Magnetic moments of LaCrCo4 (Immm)

The starting structure is that of LaCo5 (Imm2), with the Co on one of its sites replaced by Cr.

VASP relaxed the atoms and the lattice in PBE, with PBE PAW potentials (Cr_pv, Co, La), a 520 eV cutoff, Gaussian smearing of 0.1 eV and 6×6×6 k-points along the computed cell's own vectors. The spins are collinear and spin–orbit coupling is left out, so no moment has an orbital part. An atom's moment is the part within a sphere round it, so the atoms' moments needn't add up to the cell's. In a test, such moments on V to Ni lay typically 0.2 to 0.4 μB from measured ordered moments. In a test, a search of spin orders like the one below ended with antiparallel spins for three in four known antiferromagnets, and with parallel ones for seven in eight ferromagnets.

Computing times, on virtual CPUs of a shared Intel Xeon server
Method | k-points | Work | Runs | Total CPU time
PBE (VASP) | 6×6×6 | 1 cell of 12 atoms, relaxed | 6 | 3.7 h
A total includes any relaxation, mostly from another method's geometry, and further runs for band edges, spin states, other properties or references, whose cells and meshes can differ.

The PBE formation energy is against the pure elements, each relaxed by the same method, and has no fitted corrections. In a test on known compounds, such values lay typically 0.05 eV per atom from measured enthalpies, and over 0.18 in one case of ten.

The crystal is orthorhombic (Immm). Its 12-atom cell in fractional coordinates:
a, b, c = 6.444, 6.444, 6.444 Å; α, β, γ = 105.57°, 92.77°, 133.11°
Cr 0.6405 0.9817 0.6588
Cr 0.3228 0.9817 0.3412
Co 0.3077 0.4817 0.826
Co 0.6557 0.4817 0.174
Co 0.4817 0.7232 0.2415
Co 0.4817 0.2402 0.7585
Co 0.9817 0.4817 0
Co 0.4817 0.9817 0
Co 0.4817 0.4817 0.5
Co 0.9817 0.9817 0.5
La 0.9817 0.9817 0
La 0.9817 0.4817 0.5

Spin moments in μB, in the same order of atoms:
PBE: 1.99 1.99 1.60 1.60 1.20 1.20 1.21 1.21 1.21 1.21 −0.13 −0.07

Property | Method and value
Net spin moment of the 12-atom cell | PBE gives 13.94 μB
Formation energy | PBE gives 0.109 eV/atom
Volume | PBE gives 14.81 Å³ per atom

In PBE the state given has parallel spins, and no gap or one of under 0.1 eV. Its spins started with sizes of 3 μB on Cr and 2.5 μB on Co. The crystal was first relaxed from a start with parallel spins, and two other patterns of signs were then tried at that geometry. The first state is the one given. The nearest other had antiparallel spins that don't cancel, with a net moment of 8.56 μB for this cell, and lay 3 meV per atom of Co or Cr above it. So small a difference leaves the true order open. The relaxation kept the symmetry of the atoms and their starting spins. Any distortions of under 0.02 Å were then averaged out. The crystal started in the space group Imm2 and ended in Immm.

As the formation energy is positive, the crystal is unstable against its elements in this method.